Relaxed structures: CdIn2O4

The amount of Mg in CdIn2O4 was varied, by putting it in place of one In atom in cells of 56 and 14 atoms. In each cell the atoms and the lattice relaxed.

CdIn2O4 (Fd-3m), relaxed in LDA (VASP):
{"group": "Fd-3m", "origin": 2, "cell": {"a": 9.117}, "sites": [["Cd", "8a", 0.125, 0.125, 0.125], ["In", "16d", 0, 0, 0.5], ["O", "32e", 0.0128, 0.0128, 0.7372]]}

CdIn2O4 (Fd-3m), relaxed in LAK (VASP):
{"group": "Fd-3m", "origin": 2, "cell": {"a": 9.312}, "sites": [["Cd", "8a", 0.125, 0.125, 0.125], ["In", "16d", 0, 0, 0.5], ["O", "32e", 0.0137, 0.0137, 0.7363]]}

Mg substituting for In in CdIn2O4 (Fd-3m), 6.25% Mg, spin-polarized, relaxed in r2SCAN (our DFT code):
{"group": "R-3m", "cell": {"a": 12.997, "c": 15.838}, "sites": [["Cd", "6c", 0, 0, 0.3739], ["Cd", "18h", 0.0024, 0.5012, 0.6231], ["In", "9e", 0, 0.5, 0], ["In", "18g", 0, 0.2499, 0.5], ["In", "18h", 0.0827, 0.1655, 0.1635], ["Mg", "3a", 0, 0, 0], ["O", "6c", 0, 0, 0.2359], ["O", "18h", 0.0011, 0.5006, 0.2379], ["O", "18h", 0.0734, 0.1468, 0.9152], ["O", "18h", 0.092, 0.184, 0.4209], ["O", "36i", 0.0175, 0.258, 0.2449]]}

Mg substituting for In in CdIn2O4 (Fd-3m), 6.25% Mg, spin-polarized, relaxed in PBEsol (our DFT code):
{"group": "R-3m", "cell": {"a": 12.983, "c": 15.821}, "sites": [["Cd", "6c", 0, 0, 0.3739], ["Cd", "18h", 0.0025, 0.5013, 0.6229], ["In", "9e", 0, 0.5, 0], ["In", "18g", 0, 0.2499, 0.5], ["In", "18h", 0.0827, 0.1655, 0.1634], ["Mg", "3a", 0, 0, 0], ["O", "6c", 0, 0, 0.2363], ["O", "18h", 0.0012, 0.5006, 0.2383], ["O", "18h", 0.0736, 0.1472, 0.9154], ["O", "18h", 0.0917, 0.1834, 0.4208], ["O", "36i", 0.0171, 0.2578, 0.245]]}

Mg substituting for In in CdIn2O4 (Fd-3m), 25% Mg, spin-polarized, relaxed in r2SCAN (our DFT code):
{"group": "R-3m", "cell": {"a": 6.481, "c": 15.491}, "sites": [["Cd", "6c", 0, 0, 0.3802], ["In", "9d", 0, 0.5, 0.5], ["Mg", "3a", 0, 0, 0], ["O", "6c", 0, 0, 0.239], ["O", "18h", 0.0396, 0.5198, 0.7527]]}

Mg substituting for In in CdIn2O4 (Fd-3m), 25% Mg, spin-polarized, relaxed in PBEsol (our DFT code):
{"group": "R-3m", "cell": {"a": 6.477, "c": 15.449}, "sites": [["Cd", "6c", 0, 0, 0.3809], ["In", "9d", 0, 0.5, 0.5], ["Mg", "3a", 0, 0, 0], ["O", "6c", 0, 0, 0.2396], ["O", "18h", 0.0387, 0.5194, 0.7525]]}

Mg substituting for In in CdIn2O4 (Fd-3m), 25% Mg, spin-polarized, relaxed in LDA (VASP):
{"group": "R-3m", "cell": {"a": 6.427, "c": 15.263}, "sites": [["Cd", "6c", 0, 0, 0.3813], ["In", "9d", 0, 0.5, 0.5], ["Mg", "3a", 0, 0, 0], ["O", "6c", 0, 0, 0.2396], ["O", "18h", 0.0394, 0.5197, 0.752]]}

Mg substituting for In in CdIn2O4 (Fd-3m), 25% Mg, spin-polarized, relaxed in LAK (VASP):
{"group": "R-3m", "cell": {"a": 6.554, "c": 15.664}, "sites": [["Cd", "6c", 0, 0, 0.3792], ["In", "9d", 0, 0.5, 0.5], ["Mg", "3a", 0, 0, 0], ["O", "6c", 0, 0, 0.238], ["O", "18h", 0.0417, 0.5208, 0.7524]]}
